Relaxed structures: BaCuSeF

In BaCuSeF, one F atom in 8 was replaced by S or Cl. All runs used one cell of 32 atoms, in which the atoms and the lattice relaxed.

BaCuSeF (P4/nmm), relaxed in r2SCAN (our DFT code):
{"group": "P4/nmm", "origin": 2, "cell": {"a": 4.221, "c": 9.172}, "sites": [["Ba", "2c", 0.25, 0.25, 0.3288], ["Cu", "2a", 0.25, 0.75, 0], ["F", "2b", 0.25, 0.75, 0.5], ["Se", "2c", 0.25, 0.25, 0.8483]]}

BaCuSeF (P4/nmm), relaxed in PBEsol (Quantum ESPRESSO):
{"group": "P4/nmm", "origin": 2, "cell": {"a": 4.174, "c": 9.062}, "sites": [["Ba", "2c", 0.25, 0.25, 0.3266], ["Cu", "2a", 0.25, 0.75, 0], ["F", "2b", 0.25, 0.75, 0.5], ["Se", "2c", 0.25, 0.25, 0.8479]]}

S substituting for F in BaCuSeF (P4/nmm), 1 in 8, relaxed in r2SCAN (our DFT code):
{"group": "I-4m2", "cell": {"a": 8.509, "c": 18.825}, "sites": [["Ba", "8i", 0, 0.2486, 0.5836], ["Ba", "8i", 0, 0.2659, 0.0877], ["Cu", "2c", 0, 0.5, 0.25], ["Cu", "2d", 0, 0.5, 0.75], ["Cu", "4e", 0, 0, 0.2468], ["Cu", "8h", 0.2435, 0.2565, 0.75], ["F", "2b", 0, 0, 0.5], ["F", "4f", 0, 0.5, 0.5025], ["F", "8g", 0.2372, 0.2372, 0.5], ["S", "2a", 0, 0, 0], ["Se", "8i", 0, 0.2464, 0.3203], ["Se", "8i", 0, 0.2522, 0.824]]}

S substituting for F in BaCuSeF (P4/nmm), 1 in 8, relaxed in PBEsol (Quantum ESPRESSO):
{"group": "I-4m2", "cell": {"a": 8.411, "c": 18.548}, "sites": [["Ba", "8i", 0, 0.2485, 0.5849], ["Ba", "8i", 0, 0.266, 0.0888], ["Cu", "2c", 0, 0.5, 0.25], ["Cu", "2d", 0, 0.5, 0.75], ["Cu", "4e", 0, 0, 0.2467], ["Cu", "8h", 0.2434, 0.2566, 0.75], ["F", "2b", 0, 0, 0.5], ["F", "4f", 0, 0.5, 0.5027], ["F", "8g", 0.2382, 0.2382, 0.5], ["S", "2a", 0, 0, 0], ["Se", "8i", 0, 0.2461, 0.3203], ["Se", "8i", 0, 0.252, 0.8251]]}

Cl substituting for F in BaCuSeF (P4/nmm), 1 in 8, relaxed in r2SCAN (our DFT code):
{"group": "I-4m2", "cell": {"a": 8.52, "c": 18.532}, "sites": [["Ba", "8i", 0, 0.2511, 0.5831], ["Ba", "8i", 0, 0.2677, 0.0942], ["Cl", "2a", 0, 0, 0], ["Cu", "2c", 0, 0.5, 0.25], ["Cu", "2d", 0, 0.5, 0.75], ["Cu", "4e", 0, 0, 0.2474], ["Cu", "8h", 0.2388, 0.2612, 0.75], ["F", "2b", 0, 0, 0.5], ["F", "4f", 0, 0.5, 0.0028], ["F", "8g", 0.2461, 0.2461, 0.5], ["Se", "8i", 0, 0.2459, 0.3211], ["Se", "8i", 0, 0.2513, 0.8273]]}

Cl substituting for F in BaCuSeF (P4/nmm), 1 in 8, relaxed in PBEsol (Quantum ESPRESSO):
{"group": "I-4m2", "cell": {"a": 8.42, "c": 18.298}, "sites": [["Ba", "8i", 0, 0.2511, 0.5843], ["Ba", "8i", 0, 0.2673, 0.0951], ["Cl", "2a", 0, 0, 0], ["Cu", "2c", 0, 0.5, 0.25], ["Cu", "2d", 0, 0.5, 0.75], ["Cu", "4e", 0, 0, 0.2469], ["Cu", "8h", 0.2404, 0.2596, 0.75], ["F", "2b", 0, 0, 0.5], ["F", "4f", 0, 0.5, 0.0024], ["F", "8g", 0.2467, 0.2467, 0.5], ["Se", "8i", 0, 0.2457, 0.3212], ["Se", "8i", 0, 0.2513, 0.8277]]}
